Relaxed structures: In3GaP4

Biaxial strain was applied to In3GaP4 in the (001) plane. Positive strain is tensile. The atoms and the rest of the lattice relaxed, so that the only stress is the imposed one.

In3GaP4 (Amm2), relaxed in LDA (CP2K):
{"group": "Amm2", "cell": {"a": 4.051, "b": 8.109, "c": 11.474}, "sites": [["Ga", "2a", 0, 0, 0.4999], ["In", "2a", 0, 0, 0.9992], ["In", "4e", 0.5, 0.2489, 0.7501], ["P", "2b", 0.5, 0, 0.125], ["P", "2b", 0.5, 0, 0.6148], ["P", "4d", 0, 0.239, 0.3805]]}

In3GaP4 (Amm2), -1.5% biaxial strain in the (001) plane, relaxed in PBEsol (VASP):
{"group": "Amm2", "cell": {"a": 4.017, "b": 8.039, "c": 11.729}, "sites": [["Ga", "2a", 0, 0, 0.4997], ["In", "2a", 0, 0, 0.9995], ["In", "4e", 0.5, 0.2486, 0.7501], ["P", "2b", 0.5, 0, 0.1254], ["P", "2b", 0.5, 0, 0.6144], ["P", "4d", 0, 0.2393, 0.3804]]}

In3GaP4 (Amm2), -1.5% biaxial strain in the (001) plane, relaxed in LDA (CP2K):
{"group": "Amm2", "cell": {"a": 3.99, "b": 7.988, "c": 11.654}, "sites": [["Ga", "2a", 0, 0, 0.4997], ["In", "2a", 0, 0, 0.9994], ["In", "4e", 0.5, 0.2484, 0.7501], ["P", "2b", 0.5, 0, 0.1254], ["P", "2b", 0.5, 0, 0.6144], ["P", "4d", 0, 0.2392, 0.3805]]}

In3GaP4 (Amm2), -0.75% biaxial strain in the (001) plane, relaxed in PBEsol (VASP):
{"group": "Amm2", "cell": {"a": 4.048, "b": 8.1, "c": 11.638}, "sites": [["Ga", "2a", 0, 0, 0.4998], ["In", "2a", 0, 0, 0.9993], ["In", "4e", 0.5, 0.2488, 0.7501], ["P", "2b", 0.5, 0, 0.1252], ["P", "2b", 0.5, 0, 0.6147], ["P", "4d", 0, 0.2392, 0.3804]]}

In3GaP4 (Amm2), -0.75% biaxial strain in the (001) plane, relaxed in LDA (CP2K):
{"group": "Amm2", "cell": {"a": 4.021, "b": 8.049, "c": 11.564}, "sites": [["Ga", "2a", 0, 0, 0.4998], ["In", "2a", 0, 0, 0.9993], ["In", "4e", 0.5, 0.2487, 0.7501], ["P", "2b", 0.5, 0, 0.1252], ["P", "2b", 0.5, 0, 0.6146], ["P", "4d", 0, 0.2391, 0.3805]]}

In3GaP4 (Amm2), +0.75% biaxial strain in the (001) plane, relaxed in PBEsol (VASP):
{"group": "Amm2", "cell": {"a": 4.109, "b": 8.223, "c": 11.454}, "sites": [["Ga", "2a", 0, 0, 0.4999], ["In", "2a", 0, 0, 0.9991], ["In", "4e", 0.5, 0.2493, 0.7501], ["P", "2b", 0.5, 0, 0.1247], ["P", "2b", 0.5, 0, 0.6151], ["P", "4d", 0, 0.239, 0.3805]]}

In3GaP4 (Amm2), +0.75% biaxial strain in the (001) plane, relaxed in LDA (CP2K):
{"group": "Amm2", "cell": {"a": 4.082, "b": 8.17, "c": 11.382}, "sites": [["Ga", "2a", 0, 0, 0.4999], ["In", "2a", 0, 0, 0.9991], ["In", "4e", 0.5, 0.2492, 0.7501], ["P", "2b", 0.5, 0, 0.1248], ["P", "2b", 0.5, 0, 0.6151], ["P", "4d", 0, 0.239, 0.3805]]}

In3GaP4 (Amm2), +1.5% biaxial strain in the (001) plane, relaxed in PBEsol (VASP):
{"group": "Amm2", "cell": {"a": 4.139, "b": 8.284, "c": 11.361}, "sites": [["Ga", "2a", 0, 0, 0.5], ["In", "2a", 0, 0, 0.999], ["In", "4e", 0.5, 0.2496, 0.7501], ["P", "2b", 0.5, 0, 0.1245], ["P", "2b", 0.5, 0, 0.6153], ["P", "4d", 0, 0.2389, 0.3805]]}

In3GaP4 (Amm2), +1.5% biaxial strain in the (001) plane, relaxed in LDA (CP2K):
{"group": "Amm2", "cell": {"a": 4.112, "b": 8.231, "c": 11.288}, "sites": [["Ga", "2a", 0, 0, 0.5], ["In", "2a", 0, 0, 0.999], ["In", "4e", 0.5, 0.2494, 0.7501], ["P", "2b", 0.5, 0, 0.1246], ["P", "2b", 0.5, 0, 0.6152], ["P", "4d", 0, 0.2389, 0.3805]]}

In3GaP4 (Amm2), +1.5% biaxial strain in the (001) plane, other dimensions held, relaxed in PBEsol (VASP):
{"group": "Amm2", "cell": {"a": 4.139, "b": 8.284, "c": 11.547}, "sites": [["Ga", "2a", 0, 0, 0.4997], ["In", "2a", 0, 0, 0.9993], ["In", "4e", 0.5, 0.2496, 0.7501], ["P", "2b", 0.5, 0, 0.1247], ["P", "2b", 0.5, 0, 0.6153], ["P", "4d", 0, 0.2393, 0.3804]]}

In3GaP4 (Amm2), +1.5% biaxial strain in the (001) plane, other dimensions held, relaxed in LDA (CP2K):
{"group": "Amm2", "cell": {"a": 4.112, "b": 8.231, "c": 11.474}, "sites": [["Ga", "2a", 0, 0, 0.4997], ["In", "2a", 0, 0, 0.9993], ["In", "4e", 0.5, 0.2495, 0.7501], ["P", "2b", 0.5, 0, 0.1248], ["P", "2b", 0.5, 0, 0.6152], ["P", "4d", 0, 0.2392, 0.3804]]}
